WMo6Al (Pm-3)

WMo6Al was modelled from TaMo6Al (Pm-3; itself made from Mo3Al by substitution) by replacing Ta by W.

Structure relaxed by PBE in the program VASP. Relaxed separately: the machine-learned potential SevenNet-0.

Computing times, on virtual CPUs of a shared server
Method | k-points | One run
PBE (VASP) | 8×8×8 | not given
r2SCAN (GPAW) | 8×8×8 | 3 min on 8 CPUs
SevenNet-0 | n/a | under 1 s on 1 CPU
One run is the wall time to compute the 8-atom cell from scratch, at fixed geometry with those k-points, plus any analysis of its bands, orbitals and charges, which differs between methods.

The density of states is a broadened average over interpolated bands, and can be 20% or more from the value at the Fermi level itself.

The crystal is cubic (Pm-3). Its primitive cell in JSON:
{"lattice_angstrom": [[-5.0173, 0.0, 0.0], [0.0, 0.0, 5.0173], [0.0, 5.0173, 0.0]], "species": ["Al", "Mo", "Mo", "Mo", "Mo", "Mo", "Mo", "W"], "fractional": [[0.5, 0.5, 0.5], [0.7488, 0.5, 0.0], [0.2512, 0.5, 0.0], [0.0, 0.2512, 0.5], [0.0, 0.7488, 0.5], [0.5, 0.0, 0.7488], [0.5, 0.0, 0.2512], [0.0, 0.0, 0.0]]}

At 0 K, SevenNet-0 finds no imaginary vibration in a supercell of 64 atoms.

Property | Method and value
Formation energy (eV/atom) | PBE gives −0.042, SevenNet-0 gives −0.179
Volume per atom (Å³) | PBE gives 15.79, SevenNet-0 gives 15.94
Bulk modulus (GPa) | SevenNet-0 gives 247
Density of states at E_F (states/eV per atom) | PBE gives 0.78

It has no band gap in PBE, and the states at the Fermi level are mainly Mo d.